CrMo3C2N2 (P3m1)

The starting structure is that of MoN (P6_3/mmc), with 1/4 of the Mo replaced by Cr and 1/2 of the N replaced by C in one ordered arrangement.

How was it computed?
The geometry is from r2SCAN (our DFT code, 500 eV cutoff) under symmetry constraints. Values from PBEsol (our DFT code) and the machine-learned potential SevenNet-l3i5 follow a separate relaxation.

Computing times, on virtual CPUs of a shared AMD EPYC server
Method | k-points | One run
r2SCAN (our DFT code) | 15×15×3 | 48 s on 1 CPU
r2SCAN (VASP) | 15×15×3 | not given
PBEsol (our DFT code) | 15×15×3 | 32 s on 1 CPU
r2SCAN+rVV10 (our DFT code) | 15×15×3 | 33 s on 1 CPU
HSE06 (our DFT code) | 14×14×3 | 42 s on 6 CPUs
HSE03 (our DFT code) | 14×14×3 | 53 s on 6 CPUs
HSE06 (VASP) | 9×9×2 | not given
SevenNet-l3i5 | n/a | under 1 s on 1 CPU
PBEsol+DMFT (w2dynamics) | 14×14×4 | not given
One run is the wall time to compute the 8-atom cell from scratch, at fixed geometry with those k-points, plus any analysis of its bands, orbitals and charges, which differs between methods. DMFT's k-points and times are for primitive cells, which can have fewer atoms, and one run covers its bands and all the iterations of its loop.

The properties listed below are for a state with no moment on Cr. The formation energy's elemental references include diamond-cubic C. The density of states is a broadened average over interpolated bands, and can be 20% or more from the value at the Fermi level itself.

Where are the atoms?
The crystal is trigonal (P3m1). Its primitive cell in JSON:
{"lattice_angstrom": [[2.833, 0.0, 0.0], [-1.4165, 2.4534, 0.0], [0.0, 0.0, 11.1273]], "species": ["C", "C", "N", "N", "Cr", "Mo", "Mo", "Mo"], "fractional": [[0.6667, 0.3333, 0.8737], [0.3333, 0.6667, 0.1397], [0.3333, 0.6667, 0.364], [0.6667, 0.3333, 0.6242], [0.0, 0.0, 0.2502], [0.0, 0.0, 0.7496], [0.0, 0.0, 0.4925], [0.0, 0.0, 0.0062]]}

What is known of its stability?
At 0 K, PBEsol finds no imaginary vibration at the zone centre, though SevenNet-l3i5 finds it unstable against strain.

What does the calculation predict?
Property | Method and value
Formation energy (eV/atom) | r2SCAN gives −0.286, PBEsol gives −0.382, SevenNet-l3i5 gives −0.221
Volume per atom (Å³) | r2SCAN gives 9.67, PBEsol gives 9.50, SevenNet-l3i5 gives 9.98
Bulk modulus (GPa) | PBEsol gives 373
Density of states at E_F (states/eV per atom) | r2SCAN gives 0.36, PBEsol gives 0.36

It has no band gap in r2SCAN, and the states at the Fermi level are mainly Mo d and Cr d. It has none in HSE06 or HSE03 either. Dynamical mean-field theory (PBEsol+DMFT in w2dynamics; U = 5.7 eV and J = 0.7 eV on Cr d; U = 3.7 eV and J = 0.53 eV on Mo d; a static U of 6 eV on N p) describes the paramagnet at 600 K. Such results depend on U and J, and some true Mott insulators stay metals. The paramagnet is a Fermi liquid. It has a mass enhancement of 1.1 and no large unscreened d moment.